Relaxed structures: Li2TaNbO6

One point defect at a time was put into Li2TaNbO6: Ta-on-Nb antisite; Ta vacancy; Li-on-Ta antisite. The perfect cell has 40 atoms. Its lattice was held, and the atoms relaxed.

A neutral Li-on-Ta antisite in Li2TaNbO6 (R3), 40-atom cell, relaxed in PBE (VASP):
{"group": "R3", "cell": {"a": 10.377, "c": 13.96}, "sites": [["Li", "3a", 0, 0, 0.2159], ["Li", "3a", 0, 0, 0.5097], ["Li", "3a", 0, 0, 0.7034], ["Li", "9b", 0.0193, 0.5093, 0.2177], ["Li", "9b", 0.1663, 0.3353, 0.0603], ["Nb", "3a", 0, 0, 0.9994], ["Nb", "9b", 0.0074, 0.5039, 0.0022], ["O", "9b", 0.0191, 0.6701, 0.436], ["O", "9b", 0.0203, 0.3532, 0.9293], ["O", "9b", 0.0264, 0.8541, 0.9337], ["O", "9b", 0.03, 0.1903, 0.4359], ["O", "9b", 0.1456, 0.4771, 0.4331], ["O", "9b", 0.1544, 0.6753, 0.9349], ["O", "9b", 0.1611, 0.0194, 0.0999], ["O", "9b", 0.1655, 0.1501, 0.6133], ["Ta", "9b", 0.1663, 0.3344, 0.8359]]}
